Ba3HfZr2Sb6 (C2/m)

This crystal was derived from BaZrP2 (R-3m) by replacing 33.3% of the Zr by Hf in an ordered pattern, then replacing P by Sb.

The DFT code relaxed the cell in r2SCAN, with the DFT code's soft PAW datasets, plane waves to 500 eV, Gaussian smearing of 0.1 eV. A copy was also relaxed with the hybrid HSE06 and PBEsol.

Computing times, on virtual CPUs of a shared AMD EPYC server
Method | k-points | One run
r2SCAN | 5×5×4 | 2.8 min on 1 CPU
PBEsol | 5×5×4 | 1.9 min on 1 CPU
r2SCAN+SOC | 5×5×4 | 2.7 min on 6 CPUs
HSE06 | 5×5×4 | 2.4 min on 8 CPUs
HISS | 5×5×4 | 98 s on 8 CPUs
One run is the wall time to compute the 12-atom cell from scratch, at fixed geometry with those k-points, plus any analysis of its bands, orbitals and charges, which differs between methods.

HSE06 tends to make a metal's bands too wide and its moments too large, so a GGA is often nearer to measurement. The density of states is a broadened average over interpolated bands, and can be 20% or more from the value at the Fermi level itself.

The crystal is monoclinic (C2/m). Its primitive cell in POSCAR format:
Ba3HfZr2Sb6
1.0
6.5633 3.789 0.0005
-6.5635 3.7894 -0.0009
-2.187 1.2627 7.8553
Sb Hf Zr Ba
6 1 2 3
Direct
0.3311 0.4333 0.7004
0.6689 0.1021 0.7004
0 0.7639 0.7012
0.3311 0.8979 0.2996
0.6689 0.5667 0.2996
0 0.2361 0.2988
0 0.5 0.5
0.3328 0.1664 0.5
0.6672 0.8336 0.5
0 0 0
0.3354 0.6677 0
0.6646 0.3323 0

At 0 K, PBEsol finds no imaginary vibration at the zone centre.

Property | Method and value
Formation energy (eV/atom) | r2SCAN gives −0.986, HSE06 gives −0.951, PBEsol gives −0.809
Volume per atom (Å³) | r2SCAN gives 32.56, HSE06 gives 32.22, PBEsol gives 31.01
Bulk modulus (GPa) | r2SCAN gives 53, PBEsol gives 54
Density of states within 0.4 eV of E_F (states/eV per atom) | r2SCAN gives 0.22, HSE06 gives 0.17, PBEsol gives 0.30
Shear modulus (GPa) | r2SCAN gives 29, PBEsol gives 27
Debye temperature from elasticity (K) | r2SCAN gives 221, PBEsol gives 211

It has no band gap in r2SCAN, and the states at the Fermi level are mainly Sb p and Zr d. It has none in HSE06 or HISS either.